Relaxed structures: Sc2InAlN4

A uniaxial stress strained Sc2InAlN4 along [001]. Positive strain is tensile. Indices refer to the conventional cell of the ordered crystal (P2/m). On the hexagonal axes of the simpler crystal in which Al and In aren't told apart, [001] is of the type <10-10>. The atoms and the rest of the lattice relaxed, so that the only stress is the imposed one.

Sc2InAlN4 (P2/m), +0.75% uniaxial strain along [001], relaxed in PBE (VASP):
{"group": "P2/m", "cell": {"a": 5.411, "b": 3.181, "c": 5.56, "beta": 109.9}, "sites": [["Al", "1a", 0, 0, 0], ["In", "1f", 0, 0.5, 0.5], ["N", "2m", 0.2488, 0, 0.767], ["N", "2n", 0.2437, 0.5, 0.2345], ["Sc", "1e", 0.5, 0.5, 0], ["Sc", "1g", 0.5, 0, 0.5]]}

Sc2InAlN4 (P2/m), +1.5% uniaxial strain along [001], relaxed in PBE (VASP):
{"group": "P2/m", "cell": {"a": 5.418, "b": 3.174, "c": 5.602, "beta": 110.29}, "sites": [["Al", "1a", 0, 0, 0], ["In", "1f", 0, 0.5, 0.5], ["N", "2m", 0.2493, 0, 0.7662], ["N", "2n", 0.2434, 0.5, 0.2338], ["Sc", "1e", 0.5, 0.5, 0], ["Sc", "1g", 0.5, 0, 0.5]]}

Sc2InAlN4 (P2/m), +2.25% uniaxial strain along [001], relaxed in PBE (VASP):
{"group": "P2/m", "cell": {"a": 5.428, "b": 3.167, "c": 5.643, "beta": 110.7}, "sites": [["Al", "1a", 0, 0, 0], ["In", "1f", 0, 0.5, 0.5], ["N", "2m", 0.2499, 0, 0.7653], ["N", "2n", 0.243, 0.5, 0.2329], ["Sc", "1e", 0.5, 0.5, 0], ["Sc", "1g", 0.5, 0, 0.5]]}

Sc2InAlN4 (P2/m), +2.25% uniaxial strain along [001], other dimensions held, relaxed in PBE (VASP):
{"group": "P2/m", "cell": {"a": 5.419, "b": 3.188, "c": 5.643, "beta": 109.95}, "sites": [["Al", "1a", 0, 0, 0], ["In", "1f", 0, 0.5, 0.5], ["N", "2m", 0.2488, 0, 0.7669], ["N", "2n", 0.2441, 0.5, 0.2346], ["Sc", "1e", 0.5, 0.5, 0], ["Sc", "1g", 0.5, 0, 0.5]]}
